Relaxed structures: BiSb3S3Te3

In a sheet of BiSb3S3Te3, one Sb atom in 6 (site 2 of 3) was replaced by Mg or Sn. All runs used one cell of 20 atoms, in which the atoms and the in-plane lattice relaxed.

A sheet of BiSb3S3Te3, relaxed in r2SCAN (VASP):
20
Lattice="7.2297 4.1342 0 -7.2297 4.1342 0 0 0 20.034" pbc="T T F"
Te 1.236 2.067 6.503
Te -2.42 4.134 6.544
Te 4.809 4.134 6.544
Te 1.236 6.201 6.503
Sb -4.798 4.134 8.18
Sb 2.431 4.134 8.18
Sb -1.242 2.067 8.376
Sb -1.242 6.201 8.376
S -3.453 2.067 9.979
S -0.108 4.134 9.997
S 7.122 4.134 9.997
S -3.453 6.201 9.979
Bi -2.338 4.134 11.69
Bi 4.892 4.134 11.69
Sb 1.086 2.067 11.848
Sb 1.086 6.201 11.848
S -1.079 2.067 13.122
S -1.079 6.201 13.122
Te -4.958 4.134 13.549
Te 2.271 4.134 13.549

A sheet of BiSb3S3Te3, relaxed in PBEsol (GPAW):
20
Lattice="7.0581 4.0782 0 -7.0581 4.0782 0 0 0 20.034" pbc="T T F"
Te 1.198 2.039 6.555
Te -2.35 4.078 6.557
Te 4.708 4.078 6.557
Te 1.198 6.117 6.555
Sb -1.179 2.039 8.34
Sb -4.692 4.078 8.305
Sb 2.366 4.078 8.305
Sb -1.179 6.117 8.34
S -3.495 2.039 9.991
S -0.012 4.078 9.981
S 7.047 4.078 9.981
S -3.495 6.117 9.991
Sb 1.092 2.039 11.746
Bi -2.313 4.078 11.704
Bi 4.745 4.078 11.704
Sb 1.092 6.117 11.746
S -1.079 2.039 13.103
S -1.079 6.117 13.103
Te -4.817 4.078 13.508
Te 2.241 4.078 13.508

Mg substituting for Sb (site 2 of 3) in a sheet of BiSb3S3Te3, 1 in 6, relaxed in r2SCAN (VASP):
20
Lattice="7.1774 4.145 0 -7.1774 4.145 0 0 0 20.034" pbc="T T F"
Te 1.209 2.072 6.517
Te 4.849 4.085 6.644
Te -2.328 4.205 6.644
Te 1.159 6.217 6.617
Sb -1.261 2.072 8.194
Sb -4.747 4.095 8.207
Sb 2.43 4.195 8.207
Mg -1.179 6.217 8.544
S -0.03 4.428 10.043
S -3.323 6.217 9.973
S 3.575 6.217 9.974
S -0.03 8.007 10.043
Bi 4.819 4.086 11.659
Bi -2.359 4.204 11.659
Sb 1.009 6.217 11.667
Sb 1.058 2.072 11.842
S -1.085 2.072 13.074
S -1.086 6.217 13.101
Te 2.249 4.088 13.486
Te -4.929 4.202 13.486

Mg substituting for Sb (site 2 of 3) in a sheet of BiSb3S3Te3, 1 in 6, relaxed in PBEsol (GPAW):
20
Lattice="7.0642 4.0568 0 -7.0642 4.0568 0 0 0 20.034" pbc="T T F"
Te 1.153 2.028 6.549
Te 1.105 6.085 6.644
Te 4.758 3.982 6.658
Te -2.306 4.132 6.658
Sb -4.688 4.024 8.246
Sb 2.376 4.089 8.246
Sb -1.248 2.028 8.255
Mg -1.177 6.085 8.528
S -0.024 4.238 9.999
S -3.358 6.085 9.966
S 3.5 6.085 9.977
S -0.024 7.933 9.999
Sb 1.074 6.085 11.64
Bi 4.762 4.018 11.674
Bi -2.302 4.096 11.674
Sb 1.093 2.028 11.76
S -1.039 2.028 13.069
S -1.041 6.085 13.092
Te 2.225 4.033 13.473
Te -4.839 4.081 13.473

Sn substituting for Sb (site 2 of 3) in a sheet of BiSb3S3Te3, 1 in 6, spin-polarized, relaxed in r2SCAN (VASP):
20
Lattice="7.2637 4.1451 0 -7.2637 4.1451 0 0 0 20.034" pbc="T T F"
Te 1.265 2.073 6.51
Te -2.443 4.108 6.564
Te 4.821 4.182 6.564
Te 1.246 6.218 6.554
Sb -4.811 4.143 8.191
Sb 2.453 4.148 8.191
Sb -1.272 2.073 8.35
Sn -1.231 6.218 8.408
S -3.453 2.073 9.971
S -0.15 4.256 9.966
S -3.411 6.218 9.985
S -0.15 8.179 9.966
Bi 4.919 4.132 11.68
Bi -2.345 4.158 11.68
Sb 1.067 6.218 11.811
Sb 1.102 2.073 11.896
S -1.082 2.073 13.107
S -1.076 6.218 13.117
Te -4.989 4.141 13.535
Te 2.275 4.149 13.535

Sn substituting for Sb (site 2 of 3) in a sheet of BiSb3S3Te3, 1 in 6, spin-polarized, relaxed in PBEsol (GPAW):
20
Lattice="7.0712 4.0907 0 -7.0712 4.0907 0 0 0 20.034" pbc="T T F"
Te 1.209 2.045 6.567
Te -2.352 4.051 6.584
Te 4.719 4.13 6.584
Te 1.218 6.136 6.579
Sb -1.186 2.045 8.346
Sb -4.691 4.073 8.298
Sb 2.38 4.108 8.298
Sn -1.184 6.136 8.366
S -3.498 2.045 9.995
S -0.058 4.176 9.959
S -3.414 6.136 9.98
S -0.058 8.096 9.959
Bi -2.315 4.1 11.699
Bi 4.756 4.081 11.699
Sb 1.072 6.136 11.716
Sb 1.096 2.045 11.775
S -1.07 2.045 13.09
S -1.078 6.136 13.105
Te -4.845 4.083 13.49
Te 2.227 4.099 13.49
